Relaxed structures: In2AlNP2

In In2AlNP2, every In atom was replaced by Ga, As or Sb. Each began in the structure of In2AlNP2, and the atoms and the lattice relaxed within its symmetry.

Ga2AlNP2 (P3m1), held on the lattice of In2AlNP2, relaxed in PBEsol (VASP):
{"group": "P3m1", "cell": {"a": 3.841, "c": 9.517}, "sites": [["Al", "1b", "1/3", "2/3", 0.3321], ["Ga", "1a", 0, 0, 0.9693], ["Ga", "1c", "2/3", "1/3", 0.6927], ["N", "1a", 0, 0, 0.7585], ["P", "1b", "1/3", "2/3", 0.0688], ["P", "1c", "2/3", "1/3", 0.4286]]}
